Relaxed structures: Nb5Si3

In Nb5Si3, one Nb atom in 20 (8-fold site) was replaced by Gd or Er. All runs used one cell of 32 atoms, in which the atoms and the lattice relaxed.

Nb5Si3 (P63/mcm), relaxed in PBEsol:
{"group": "P6_3/mcm", "cell": {"a": 7.508, "c": 5.224}, "sites": [["Nb", "4d", "1/3", "2/3", 0], ["Nb", "6g", 0, 0.2499, 0.25], ["Si", "6g", 0, 0.3933, 0.75]]}

Gd substituting for Nb (8-fold site) in Nb5Si3 (P63/mcm), 1 in 20, spin-polarized, relaxed in PBEsol:
{"group": "P312", "cell": {"a": 7.544, "c": 10.521}, "sites": [["Gd", "1c", "1/3", "2/3", 0], ["Nb", "1d", "1/3", "2/3", 0.5], ["Nb", "1e", "2/3", "1/3", 0], ["Nb", "1f", "2/3", "1/3", 0.5], ["Nb", "2h", "1/3", "2/3", 0.2525], ["Nb", "2i", "2/3", "1/3", 0.2528], ["Nb", "6l", 0.0019, 0.2483, 0.1274], ["Nb", "6l", 0.2504, 0.0006, 0.6229], ["Si", "6l", 0.3935, 0.0002, 0.3757], ["Si", "6l", 0.3948, 0.007, 0.8659]]}

Gd substituting for Nb (8-fold site) in Nb5Si3 (P63/mcm), 1 in 20, spin-polarized, relaxed in r2SCAN:
{"group": "P312", "cell": {"a": 7.592, "c": 10.601}, "sites": [["Gd", "1c", "1/3", "2/3", 0], ["Nb", "1d", "1/3", "2/3", 0.5], ["Nb", "1e", "2/3", "1/3", 0], ["Nb", "1f", "2/3", "1/3", 0.5], ["Nb", "2h", "1/3", "2/3", 0.2536], ["Nb", "2i", "2/3", "1/3", 0.2528], ["Nb", "6l", 0.0016, 0.2484, 0.1283], ["Nb", "6l", 0.2515, 0.0005, 0.6226], ["Si", "6l", 0.3933, 0.0004, 0.3758], ["Si", "6l", 0.3944, 0.007, 0.8646]]}

Gd substituting for Nb (8-fold site) in Nb5Si3 (P63/mcm), 1 in 20, spin-polarized, relaxed in HSE06:
{"group": "P312", "cell": {"a": 7.567, "c": 10.559}, "sites": [["Gd", "1c", "1/3", "2/3", 0], ["Nb", "1d", "1/3", "2/3", 0.5], ["Nb", "1e", "2/3", "1/3", 0], ["Nb", "1f", "2/3", "1/3", 0.5], ["Nb", "2h", "1/3", "2/3", 0.2544], ["Nb", "2i", "2/3", "1/3", 0.2526], ["Nb", "6l", 0.0014, 0.2485, 0.1288], ["Nb", "6l", 0.2515, 0.0003, 0.6225], ["Si", "6l", 0.3932, 0.0006, 0.3761], ["Si", "6l", 0.3942, 0.0066, 0.8647]]}

Gd substituting for Nb (8-fold site) in Nb5Si3 (P63/mcm), 1 in 20, spin-polarized, relaxed in HISS (doubtful):
{"group": "P312", "cell": {"a": 7.548, "c": 10.532}, "sites": [["Gd", "1c", "1/3", "2/3", 0], ["Nb", "1d", "1/3", "2/3", 0.5], ["Nb", "1e", "2/3", "1/3", 0], ["Nb", "1f", "2/3", "1/3", 0.5], ["Nb", "2h", "1/3", "2/3", 0.2544], ["Nb", "2i", "2/3", "1/3", 0.2525], ["Nb", "6l", 0.0013, 0.2489, 0.1295], ["Nb", "6l", 0.2497, 0.0004, 0.6233], ["Si", "6l", 0.394, 0.0005, 0.3765], ["Si", "6l", 0.3944, 0.0063, 0.8651]]}
